Relaxed structures: TiPt

In TiPt, every Pt atom was replaced by Ni, Zn, Pd or Au. Each began in the structure of TiPt, and the atoms and the lattice relaxed within its symmetry.

TiNi (Pm-3m), unstable to distortion according to a learned potential, relaxed in PW91 (GPAW):
{"group": "Pm-3m", "cell": {"a": 3.007}, "sites": [["Ni", "1a", 0, 0, 0], ["Ti", "1b", 0.5, 0.5, 0.5]]}

TiZn (Pm-3m), relaxed in PW91 (GPAW):
{"group": "Pm-3m", "cell": {"a": 3.14}, "sites": [["Ti", "1b", 0.5, 0.5, 0.5], ["Zn", "1a", 0, 0, 0]]}

TiPd (Pm-3m), unstable to distortion according to a learned potential, relaxed in PW91 (GPAW):
{"group": "Pm-3m", "cell": {"a": 3.174}, "sites": [["Pd", "1a", 0, 0, 0], ["Ti", "1b", 0.5, 0.5, 0.5]]}

TiAu (Pm-3m), spin-polarized, unstable to distortion according to a learned potential, relaxed in PBE (VASP):
{"group": "Pm-3m", "cell": {"a": 3.272}, "sites": [["Au", "1a", 0, 0, 0], ["Ti", "1b", 0.5, 0.5, 0.5]]}

TiAu (Pm-3m), spin-polarized, unstable to distortion according to a learned potential, relaxed in PW91 (GPAW):
{"group": "Pm-3m", "cell": {"a": 3.276}, "sites": [["Au", "1a", 0, 0, 0], ["Ti", "1b", 0.5, 0.5, 0.5]]}

TiNi (Pm-3m), held on the lattice of TiPt, spin-polarized, relaxed in PBE (VASP):
{"group": "Pm-3m", "cell": {"a": 3.177}, "sites": [["Ni", "1a", 0, 0, 0], ["Ti", "1b", 0.5, 0.5, 0.5]]}

TiNi (Pm-3m), held on the lattice of TiPt, spin-polarized, relaxed in PW91 (GPAW):
{"group": "Pm-3m", "cell": {"a": 3.18}, "sites": [["Ni", "1a", 0, 0, 0], ["Ti", "1b", 0.5, 0.5, 0.5]]}

TiNi (Pm-3m), held on the lattice of TiPt, spin-polarized, relaxed in r2SCAN (VASP) (doubtful):
{"group": "Pm-3m", "cell": {"a": 3.163}, "sites": [["Ni", "1a", 0, 0, 0], ["Ti", "1b", 0.5, 0.5, 0.5]]}
